Relaxed structures: Ba2LaRuO6

In Ba2LaRuO6, every Ba atom was replaced by Ca or Sr. Each began in the structure of Ba2LaRuO6, and the atoms and the lattice relaxed within its symmetry.

Ba2LaRuO6 (P-1), spin-polarized, not the ground state, relaxed in MS-B86bl (VASP):
{"group": "P-1", "cell": {"a": 6.054, "b": 6.061, "c": 6.091, "alpha": 60.34, "beta": 60.55, "gamma": 60.15}, "sites": [["Ba", "2i", 0.2483, 0.2489, 0.2565], ["La", "1a", 0, 0, 0], ["O", "2i", 0.2402, 0.3043, 0.7008], ["O", "2i", 0.2501, 0.7632, 0.6921], ["O", "2i", 0.3277, 0.7254, 0.2188], ["Ru", "1h", 0.5, 0.5, 0.5]]}

Ca2LaRuO6 (P-1), spin-polarized, not the ground state, unstable to distortion according to a learned potential, relaxed in HSE06 (our DFT code):
{"group": "P-1", "cell": {"a": 5.631, "b": 5.76, "c": 5.766, "alpha": 62.21, "beta": 61.38, "gamma": 62.31}, "sites": [["Ca", "2i", 0.2334, 0.2895, 0.2565], ["La", "1a", 0, 0, 0], ["O", "2i", 0.1977, 0.3443, 0.6509], ["O", "2i", 0.2756, 0.8456, 0.2943], ["O", "2i", 0.3322, 0.6389, 0.8128], ["Ru", "1h", 0.5, 0.5, 0.5]]}

Sr2LaRuO6 (P-1), spin-polarized, not the ground state, unstable to distortion according to a learned potential, relaxed in MS-B86bl (VASP):
{"group": "P-1", "cell": {"a": 5.861, "b": 5.925, "c": 6.019, "alpha": 61.13, "beta": 60.98, "gamma": 60.59}, "sites": [["La", "1a", 0, 0, 0], ["O", "2i", 0.2182, 0.6725, 0.3242], ["O", "2i", 0.2709, 0.2834, 0.8172], ["O", "2i", 0.3154, 0.7922, 0.6635], ["Ru", "1h", 0.5, 0.5, 0.5], ["Sr", "2i", 0.2377, 0.2503, 0.2744]]}

Ca2LaRuO6 (P-1), held on the lattice of Ba2LaRuO6, spin-polarized, relaxed in r2SCAN (our DFT code):
{"group": "P-1", "cell": {"a": 6.026, "b": 6.027, "c": 6.061, "alpha": 60.6, "beta": 60.32, "gamma": 60.12}, "sites": [["Ca", "2i", 0.2862, 0.2875, 0.2896], ["La", "1a", 0, 0, 0], ["O", "2i", 0.1707, 0.6936, 0.3848], ["O", "2i", 0.3066, 0.616, 0.8279], ["O", "2i", 0.3846, 0.1721, 0.6916], ["Ru", "1h", 0.5, 0.5, 0.5]]}

Ca2LaRuO6 (P-1), held on the lattice of Ba2LaRuO6, spin-polarized, relaxed in PBEsol (our DFT code):
{"group": "P-1", "cell": {"a": 5.962, "b": 5.969, "c": 6.013, "alpha": 60.56, "beta": 60.83, "gamma": 60.24}, "sites": [["Ca", "2i", 0.2872, 0.2862, 0.2907], ["La", "1a", 0, 0, 0], ["O", "2i", 0.1716, 0.3831, 0.6923], ["O", "2i", 0.3049, 0.8299, 0.6168], ["O", "2i", 0.3825, 0.6943, 0.1721], ["Ru", "1h", 0.5, 0.5, 0.5]]}

Ca2LaRuO6 (P-1), held on the lattice of Ba2LaRuO6, spin-polarized, relaxed in MS-B86bl (VASP):
{"group": "P-1", "cell": {"a": 6.056, "b": 6.061, "c": 6.095, "alpha": 60.29, "beta": 60.52, "gamma": 60.08}, "sites": [["Ca", "2i", 0.2866, 0.2855, 0.289], ["La", "1a", 0, 0, 0], ["O", "2i", 0.1745, 0.3794, 0.695], ["O", "2i", 0.303, 0.8266, 0.6205], ["O", "2i", 0.3788, 0.6967, 0.1747], ["Ru", "1h", 0.5, 0.5, 0.5]]}

Ca2LaRuO6 (P-1), held on the lattice of Ba2LaRuO6, spin-polarized, relaxed in HSE06 (our DFT code):
{"group": "P-1", "cell": {"a": 6.004, "b": 6.008, "c": 6.041, "alpha": 60.31, "beta": 60.54, "gamma": 60.1}, "sites": [["Ca", "2i", 0.2872, 0.2863, 0.2898], ["La", "1a", 0, 0, 0], ["O", "2i", 0.1747, 0.3832, 0.692], ["O", "2i", 0.3062, 0.8265, 0.6167], ["O", "2i", 0.3823, 0.6936, 0.1752], ["Ru", "1h", 0.5, 0.5, 0.5]]}
